Relaxed structures: TaSe2

In TaSe2, one Se atom in 24 (site 1 of 2) was replaced by P, Cl or Te. All runs used one cell of 36 atoms, in which the atoms and the lattice relaxed.

P substituting for Se (site 1 of 2) in TaSe2 (P63/mmc), 1 in 24, relaxed in r2SCAN+D3(BJ):
{"group": "P31m", "cell": {"a": 6.005, "c": 25.033}, "sites": [["P", "1a", 0, 0, 0.9365], ["Se", "1a", 0, 0, 0.1834], ["Se", "1a", 0, 0, 0.3153], ["Se", "1a", 0, 0, 0.5662], ["Se", "2b", "1/3", "2/3", 0.1836], ["Se", "2b", "1/3", "2/3", 0.3154], ["Se", "2b", "1/3", "2/3", 0.5662], ["Se", "2b", "1/3", "2/3", 0.9327], ["Se", "3c", 0, 0.6618, 0.0628], ["Se", "3c", 0, 0.6667, 0.4353], ["Se", "3c", 0, 0.668, 0.6861], ["Se", "3c", 0, 0.6691, 0.8179], ["Ta", "3c", 0, 0.3196, 0.9966], ["Ta", "3c", 0, 0.3332, 0.5007], ["Ta", "3c", 0, 0.3334, 0.2494], ["Ta", "3c", 0, 0.3359, 0.752]]}

P substituting for Se (site 1 of 2) in TaSe2 (P63/mmc), 1 in 24, relaxed in rVV10:
{"group": "P31m", "cell": {"a": 6.089, "c": 25.263}, "sites": [["P", "1a", 0, 0, 0.9363], ["Se", "1a", 0, 0, 0.1828], ["Se", "1a", 0, 0, 0.3162], ["Se", "1a", 0, 0, 0.5669], ["Se", "2b", "1/3", "2/3", 0.183], ["Se", "2b", "1/3", "2/3", 0.3162], ["Se", "2b", "1/3", "2/3", 0.5669], ["Se", "2b", "1/3", "2/3", 0.9322], ["Se", "3c", 0, 0.6616, 0.0638], ["Se", "3c", 0, 0.6667, 0.4345], ["Se", "3c", 0, 0.6675, 0.6851], ["Se", "3c", 0, 0.6687, 0.8183], ["Ta", "3c", 0, 0.3193, 0.9969], ["Ta", "3c", 0, 0.3333, 0.5007], ["Ta", "3c", 0, 0.3334, 0.2495], ["Ta", "3c", 0, 0.335, 0.7517]]}

P substituting for Se (site 1 of 2) in TaSe2 (P63/mmc), 1 in 24, relaxed in HSE06+D3(BJ):
{"group": "P31m", "cell": {"a": 5.89, "c": 23.885}, "sites": [["P", "1a", 0, 0, 0.0679], ["Se", "1a", 0, 0, 0.4299], ["Se", "1a", 0, 0, 0.6813], ["Se", "1a", 0, 0, 0.82], ["Se", "2b", "1/3", "2/3", 0.0713], ["Se", "2b", "1/3", "2/3", 0.4299], ["Se", "2b", "1/3", "2/3", 0.6813], ["Se", "2b", "1/3", "2/3", 0.8197], ["Se", "3c", 0, 0.3286, 0.1785], ["Se", "3c", 0, 0.3308, 0.317], ["Se", "3c", 0, 0.3334, 0.5684], ["Se", "3c", 0, 0.3378, 0.9337], ["Ta", "3c", 0, 0.6607, 0.2478], ["Ta", "3c", 0, 0.6666, 0.7506], ["Ta", "3c", 0, 0.6669, 0.4992], ["Ta", "3c", 0, 0.6785, 0.0035]]}

Cl substituting for Se (site 1 of 2) in TaSe2 (P63/mmc), 1 in 24, relaxed in r2SCAN+D3(BJ):
{"group": "P31m", "cell": {"a": 5.999, "c": 25.28}, "sites": [["Cl", "1a", 0, 0, 0.9473], ["Se", "1a", 0, 0, 0.1855], ["Se", "1a", 0, 0, 0.316], ["Se", "1a", 0, 0, 0.5645], ["Se", "2b", "1/3", "2/3", 0.1851], ["Se", "2b", "1/3", "2/3", 0.3159], ["Se", "2b", "1/3", "2/3", 0.5645], ["Se", "2b", "1/3", "2/3", 0.9319], ["Se", "3c", 0, 0.6655, 0.6832], ["Se", "3c", 0, 0.666, 0.814], ["Se", "3c", 0, 0.6668, 0.4348], ["Se", "3c", 0, 0.6833, 0.0652], ["Ta", "3c", 0, 0.331, 0.7486], ["Ta", "3c", 0, 0.3333, 0.2506], ["Ta", "3c", 0, 0.3336, 0.4996], ["Ta", "3c", 0, 0.378, 0.0013]]}

Cl substituting for Se (site 1 of 2) in TaSe2 (P63/mmc), 1 in 24, relaxed in rVV10:
{"group": "P31m", "cell": {"a": 6.082, "c": 25.483}, "sites": [["Cl", "1a", 0, 0, 0.9471], ["Se", "1a", 0, 0, 0.1849], ["Se", "1a", 0, 0, 0.3168], ["Se", "1a", 0, 0, 0.5654], ["Se", "2b", "1/3", "2/3", 0.1843], ["Se", "2b", "1/3", "2/3", 0.3167], ["Se", "2b", "1/3", "2/3", 0.5655], ["Se", "2b", "1/3", "2/3", 0.9305], ["Se", "3c", 0, 0.6664, 0.6825], ["Se", "3c", 0, 0.6668, 0.434], ["Se", "3c", 0, 0.667, 0.8149], ["Se", "3c", 0, 0.6837, 0.0659], ["Ta", "3c", 0, 0.3326, 0.7487], ["Ta", "3c", 0, 0.3334, 0.2506], ["Ta", "3c", 0, 0.3337, 0.4997], ["Ta", "3c", 0, 0.38, 0.001]]}

Cl substituting for Se (site 1 of 2) in TaSe2 (P63/mmc), 1 in 24, relaxed in HSE06+D3(BJ):
{"group": "P31m", "cell": {"a": 5.884, "c": 24.179}, "sites": [["Cl", "1a", 0, 0, 0.9446], ["Se", "1a", 0, 0, 0.1829], ["Se", "1a", 0, 0, 0.3197], ["Se", "1a", 0, 0, 0.568], ["Se", "2b", "1/3", "2/3", 0.1822], ["Se", "2b", "1/3", "2/3", 0.3194], ["Se", "2b", "1/3", "2/3", 0.568], ["Se", "2b", "1/3", "2/3", 0.9284], ["Se", "3c", 0, 0.6664, 0.6794], ["Se", "3c", 0, 0.6668, 0.431], ["Se", "3c", 0, 0.6672, 0.8166], ["Se", "3c", 0, 0.6826, 0.0692], ["Ta", "3c", 0, 0.333, 0.251], ["Ta", "3c", 0, 0.3333, 0.748], ["Ta", "3c", 0, 0.3336, 0.4995], ["Ta", "3c", 0, 0.3763, 0.0016]]}

Te substituting for Se (site 1 of 2) in TaSe2 (P63/mmc), 1 in 24, relaxed in r2SCAN+D3(BJ):
{"group": "P31m", "cell": {"a": 6.013, "c": 25.324}, "sites": [["Se", "1a", 0, 0, 0.4361], ["Se", "1a", 0, 0, 0.6839], ["Se", "1a", 0, 0, 0.814], ["Se", "2b", "1/3", "2/3", 0.0613], ["Se", "2b", "1/3", "2/3", 0.4361], ["Se", "2b", "1/3", "2/3", 0.6839], ["Se", "2b", "1/3", "2/3", 0.814], ["Se", "3c", 0, 0.6647, 0.1874], ["Se", "3c", 0, 0.6658, 0.3176], ["Se", "3c", 0, 0.6667, 0.5654], ["Se", "3c", 0, 0.6676, 0.9321], ["Ta", "3c", 0, 0.3315, 0.2525], ["Ta", "3c", 0, 0.3334, 0.5007], ["Ta", "3c", 0, 0.3334, 0.7489], ["Ta", "3c", 0, 0.3347, 0.9965], ["Te", "1a", 0, 0, 0.0719]]}

Te substituting for Se (site 1 of 2) in TaSe2 (P63/mmc), 1 in 24, relaxed in rVV10:
{"group": "P31m", "cell": {"a": 6.096, "c": 25.554}, "sites": [["Se", "1a", 0, 0, 0.4354], ["Se", "1a", 0, 0, 0.683], ["Se", "1a", 0, 0, 0.8146], ["Se", "2b", "1/3", "2/3", 0.0622], ["Se", "2b", "1/3", "2/3", 0.4353], ["Se", "2b", "1/3", "2/3", 0.683], ["Se", "2b", "1/3", "2/3", 0.8146], ["Se", "3c", 0, 0.3323, 0.9312], ["Se", "3c", 0, 0.3333, 0.5662], ["Se", "3c", 0, 0.3338, 0.3185], ["Se", "3c", 0, 0.3351, 0.1869], ["Ta", "3c", 0, 0.6646, 0.9964], ["Ta", "3c", 0, 0.6666, 0.7488], ["Ta", "3c", 0, 0.6667, 0.5008], ["Ta", "3c", 0, 0.6678, 0.2527], ["Te", "1a", 0, 0, 0.0724]]}

Te substituting for Se (site 1 of 2) in TaSe2 (P63/mmc), 1 in 24, relaxed in HSE06+D3(BJ):
{"group": "P31m", "cell": {"a": 5.892, "c": 24.176}, "sites": [["Se", "1a", 0, 0, 0.4322], ["Se", "1a", 0, 0, 0.6805], ["Se", "1a", 0, 0, 0.8174], ["Se", "2b", "1/3", "2/3", 0.066], ["Se", "2b", "1/3", "2/3", 0.4321], ["Se", "2b", "1/3", "2/3", 0.6805], ["Se", "2b", "1/3", "2/3", 0.8174], ["Se", "3c", 0, 0.3319, 0.9287], ["Se", "3c", 0, 0.3332, 0.5691], ["Se", "3c", 0, 0.3356, 0.3206], ["Se", "3c", 0, 0.3371, 0.1836], ["Ta", "3c", 0, 0.6635, 0.997], ["Ta", "3c", 0, 0.6663, 0.5006], ["Ta", "3c", 0, 0.6666, 0.749], ["Ta", "3c", 0, 0.6725, 0.2521], ["Te", "1a", 0, 0, 0.0757]]}
